Crystal record: BSc3Al3Sb7 (R3m)

This crystal was modelled from InGa3Al3Sb7 (R3m; itself made from AlSb by substitution) by replacing In by B, then replacing Ga by Sc.

The geometry is from r2SCAN (VASP, 520 eV cutoff) under symmetry constraints. Values from PBEsol (VASP) and the machine-learned potential SevenNet-l3i5 follow a separate relaxation.

Computing times, on virtual CPUs of a shared Intel Xeon server
Method | k-points | One run
r2SCAN (VASP) | 8×8×8 | 4.7 min on 16 CPUs
PBEsol (VASP) | 8×8×8 | 2.5 min on 12 CPUs
SevenNet-l3i5 | n/a | under 1 s on 1 CPU
One run is the wall time to compute the 14-atom cell from scratch, at fixed geometry with those k-points, plus any analysis of its bands, orbitals and charges, which differs between methods.

A machine-learned potential finds that this structure, once disturbed, distorts and gains at least 135 meV per atom.

The crystal is trigonal (R3m). Its primitive cell in POSCAR format:
BSc3Al3Sb7
1.0
2.1655 3.7508 0
-2.1655 3.7508 0
0 -2.5005 26.205
Al Sc B Sb
3 3 1 7
Direct
0.9971 0.9971 0.9914
0.2848 0.2848 0.8544
0.7094 0.7094 0.1281
0.8644 0.8644 0.5933
0.1454 0.1454 0.4361
0.4261 0.4261 0.2782
0.5774 0.5774 0.7321
0.3188 0.3188 0.9565
0.6065 0.6065 0.8194
0.9017 0.9017 0.705
0.1817 0.1817 0.545
0.4624 0.4624 0.3874
0.7432 0.7432 0.2296
0.0312 0.0312 0.0935

Sc has 4 Sb at 2.80 to 2.93 Å; Al has 4 Sb at 2.66 to 2.68 Å; B has 4 Sb at 2.29 to 2.60 Å.

At 0 K, SevenNet-l3i5 finds a vibration that is very soft or unstable.

Method | Formation energy (eV/atom) | Volume per atom (Å³)
r2SCAN | −0.207 | 30.41
PBEsol | −0.040 | 29.68
SevenNet-l3i5 | −0.103 | 30.07

It has no band gap in r2SCAN.